Relaxed structures: PdSiS4

In PdSiS4, a fraction x of the Si atoms was replaced by Ge. Every composition used one cell of 12 atoms with 2 of these sites, and the atoms and the lattice relaxed.

PdSiS4 (P-1), relaxed in r2SCAN+D3(BJ) (our DFT code):
{"group": "P-1", "cell": {"a": 3.361, "b": 5.864, "c": 5.948, "alpha": 99.57, "beta": 106.39, "gamma": 90.0}, "sites": [["Pd", "1a", 0, 0, 0], ["S", "2i", 0.1156, 0.3782, 0.2314], ["S", "2i", 0.3857, 0.1423, 0.7711], ["Si", "1e", 0.5, 0.5, 0]]}

PdSiS4 (P-1), relaxed in rVV10 (our DFT code):
{"group": "P-1", "cell": {"a": 3.425, "b": 5.941, "c": 5.973, "alpha": 99.72, "beta": 90.0, "gamma": 106.71}, "sites": [["Pd", "1a", 0, 0, 0], ["S", "2i", 0.1175, 0.2355, 0.379], ["S", "2i", 0.3839, 0.7672, 0.1427], ["Si", "1f", 0.5, 0, 0.5]]}

PdSiS4 (P-1), relaxed in LDA (GPAW):
{"group": "P-1", "cell": {"a": 3.345, "b": 5.726, "c": 5.812, "alpha": 99.77, "beta": 90.0, "gamma": 106.94}, "sites": [["Pd", "1a", 0, 0, 0], ["S", "2i", 0.12, 0.2406, 0.3777], ["S", "2i", 0.3821, 0.7636, 0.1389], ["Si", "1f", 0.5, 0, 0.5]]}

PdSiS4 (P-1), relaxed in SCAN+rVV10 (VASP):
{"group": "P-1", "cell": {"a": 3.36, "b": 5.859, "c": 5.987, "alpha": 80.44, "beta": 73.81, "gamma": 89.99}, "sites": [["Pd", "1a", 0, 0, 0], ["S", "2i", 0.1139, 0.3777, 0.7708], ["S", "2i", 0.3873, 0.1418, 0.2266], ["Si", "1e", 0.5, 0.5, 0]]}

PdSiS4 (started in P-1), relaxed in HSE06+D3(BJ) (our DFT code):
{"group": "C2/m", "cell": {"a": 11.076, "b": 3.322, "c": 5.794, "beta": 100.22}, "sites": [["Pd", "2a", 0, 0, 0], ["S", "4i", 0.1174, 0.5, 0.8596], ["S", "4i", 0.1184, 0, 0.3791], ["Si", "2d", 0, 0.5, 0.5]]}

Pd2SiGeS8 (P-1), relaxed in rVV10 (our DFT code):
{"group": "P-1", "cell": {"a": 5.909, "b": 6.962, "c": 6.962, "alpha": 119.9, "beta": 107.19, "gamma": 90.06}, "sites": [["Ge", "1b", 0, 0, 0.5], ["Pd", "1a", 0, 0, 0], ["Pd", "1g", 0, 0.5, 0.5], ["S", "2i", 0.2331, 0.3791, 0.238], ["S", "2i", 0.2385, 0.8733, 0.7463], ["S", "2i", 0.2415, 0.3832, 0.758], ["S", "2i", 0.2424, 0.8633, 0.2382], ["Si", "1c", 0, 0.5, 0]]}

Pd2SiGeS8 (P-1), relaxed in LDA (GPAW):
{"group": "P-1", "cell": {"a": 5.673, "b": 6.771, "c": 6.772, "alpha": 119.77, "beta": 107.46, "gamma": 90.09}, "sites": [["Ge", "1b", 0, 0, 0.5], ["Pd", "1a", 0, 0, 0], ["Pd", "1g", 0, 0.5, 0.5], ["S", "2i", 0.2375, 0.3781, 0.2411], ["S", "2i", 0.2424, 0.8731, 0.7485], ["S", "2i", 0.2472, 0.3839, 0.758], ["S", "2i", 0.2478, 0.8661, 0.2403], ["Si", "1c", 0, 0.5, 0]]}

Pd2SiGeS8 (P-1), relaxed in SCAN+rVV10 (VASP):
{"group": "P-1", "cell": {"a": 5.97, "b": 6.819, "c": 6.822, "alpha": 119.94, "beta": 90.04, "gamma": 106.61}, "sites": [["Ge", "1c", 0, 0.5, 0], ["Pd", "1a", 0, 0, 0], ["Pd", "1g", 0, 0.5, 0.5], ["S", "2i", 0.2261, 0.2362, 0.3769], ["S", "2i", 0.2302, 0.7432, 0.8717], ["S", "2i", 0.2342, 0.7543, 0.3812], ["S", "2i", 0.235, 0.2362, 0.8631], ["Si", "1b", 0, 0, 0.5]]}

Pd2SiGeS8 (P-1), relaxed in HSE06+D3(BJ) (our DFT code):
{"group": "P-1", "cell": {"a": 5.761, "b": 6.742, "c": 6.743, "alpha": 60.04, "beta": 89.92, "gamma": 72.91}, "sites": [["Ge", "1c", 0, 0.5, 0], ["Pd", "1a", 0, 0, 0], ["Pd", "1g", 0, 0.5, 0.5], ["S", "2i", 0.2339, 0.7611, 0.378], ["S", "2i", 0.2391, 0.254, 0.8733], ["S", "2i", 0.2415, 0.2436, 0.3811], ["S", "2i", 0.2422, 0.7604, 0.8643], ["Si", "1b", 0, 0, 0.5]]}

PdGeS4 (P-1), relaxed in r2SCAN+D3(BJ) (our DFT code):
{"group": "P-1", "cell": {"a": 3.455, "b": 5.897, "c": 5.963, "alpha": 99.72, "beta": 90.0, "gamma": 107.01}, "sites": [["Ge", "1f", 0.5, 0, 0.5], ["Pd", "1a", 0, 0, 0], ["S", "2i", 0.1209, 0.2422, 0.37], ["S", "2i", 0.3835, 0.7666, 0.1279]]}

PdGeS4 (P-1), relaxed in rVV10 (our DFT code):
{"group": "P-1", "cell": {"a": 3.538, "b": 5.868, "c": 6.094, "alpha": 99.98, "beta": 90.0, "gamma": 107.51}, "sites": [["Ge", "1f", 0.5, 0, 0.5], ["Pd", "1a", 0, 0, 0], ["S", "2i", 0.1243, 0.2492, 0.3698], ["S", "2i", 0.3807, 0.7609, 0.1254]]}

PdGeS4 (P-1), relaxed in LDA (GPAW):
{"group": "P-1", "cell": {"a": 3.442, "b": 5.617, "c": 5.915, "alpha": 100.19, "beta": 90.01, "gamma": 107.8}, "sites": [["Ge", "1f", 0.5, 0, 0.5], ["Pd", "1a", 0, 0, 0], ["S", "2i", 0.1272, 0.255, 0.37], ["S", "2i", 0.3785, 0.7564, 0.1229]]}

PdGeS4 (P-1), relaxed in HSE06+D3(BJ) (our DFT code):
{"group": "P-1", "cell": {"a": 3.417, "b": 5.739, "c": 5.893, "alpha": 80.04, "beta": 89.99, "gamma": 72.69}, "sites": [["Ge", "1f", 0.5, 0, 0.5], ["Pd", "1a", 0, 0, 0], ["S", "2i", 0.1236, 0.7525, 0.371], ["S", "2i", 0.3808, 0.2386, 0.126]]}
